Crystal record: AlBNSb (P3m1)

AlBNSb was built from AlBNAs (P3m1; itself made from BN by substitution) by replacing As by Sb.

How was it computed?
The DFT code relaxed the cell in rVV10, with the DFT code's soft PAW datasets, plane waves to 420 eV, Gaussian smearing of 0.1 eV.

Computing times, on virtual CPUs of a shared Intel Xeon (Granite Rapids) server
Method | k-points | One run
rVV10 | 15×15×3 | 85 s on 1 CPU
r2SCAN | 15×15×3 | 82 s on 1 CPU
One run is the wall time to compute the 8-atom cell from scratch, at fixed geometry with those k-points, plus any analysis of its bands, orbitals and charges, which differs between methods.

A machine-learned potential finds that this structure, once disturbed, distorts and gains at least 428 meV per atom. The density of states is a broadened average over interpolated bands, and can be 20% or more from the value at the Fermi level itself. The geometry comes from the rVV10 functional, which tends to make lattice constants too large, by up to about 3%.

What does the calculation predict?
Property | rVV10
Formation energy (eV/atom) | 0.210
Volume per atom (Å³) | 16.04
Density of states at E_F (states/eV per atom) | 0.18

It has no band gap in rVV10, and the states at the Fermi level are mainly Sb p and B p.

What is known of its stability?
In rVV10 it is unstable against its elements.

Where are the atoms?
data_AlBNSb
_symmetry_space_group_name_H-M 'P3m1'
_symmetry_Int_Tables_number 156
_cell_length_a 3.191
_cell_length_b 3.191
_cell_length_c 14.555
_cell_angle_alpha 90
_cell_angle_beta 90
_cell_angle_gamma 120
loop_
_atom_site_label
_atom_site_fract_x
_atom_site_fract_y
_atom_site_fract_z
B1 0 0 0.7713
B2 0 0 0.6603
N1 0.6667 0.3333 0.1178
N2 0.6667 0.3333 0.6017
Al1 0 0 0.5117
Al2 0 0 0.1152
Sb1 0.3333 0.6667 0.361
Sb2 0.3333 0.6667 0.8611